Relaxed structures: LiBeP

In LiBeP, a fraction x of the Li atoms was replaced by Ag. Every composition used one cell of 12 atoms with 4 of these sites, and the atoms and the lattice relaxed.

LiBeP (P4/nmm), relaxed in PBE (GPAW):
{"group": "P4/nmm", "origin": 2, "cell": {"a": 3.615, "c": 6.018}, "sites": [["Be", "2a", 0.25, 0.75, 0], ["Li", "2c", 0.25, 0.25, 0.6476], ["P", "2c", 0.25, 0.25, 0.2181]]}

LiAgBe2P2 (P4mm), relaxed in PBE (GPAW):
{"group": "P4mm", "cell": {"a": 3.655, "c": 6.223}, "sites": [["Ag", "1b", 0.5, 0.5, 0.3902], ["Be", "2c", 0, 0.5, 0.9941], ["Li", "1a", 0, 0, 0.6308], ["P", "1a", 0, 0, 0.2021], ["P", "1b", 0.5, 0.5, 0.7888]]}

AgBeP (P4/nmm), relaxed in PBE (GPAW):
{"group": "P4/nmm", "origin": 2, "cell": {"a": 3.706, "c": 6.429}, "sites": [["Ag", "2c", 0.25, 0.25, 0.5949], ["Be", "2a", 0.25, 0.75, 0], ["P", "2c", 0.25, 0.25, 0.1947]]}
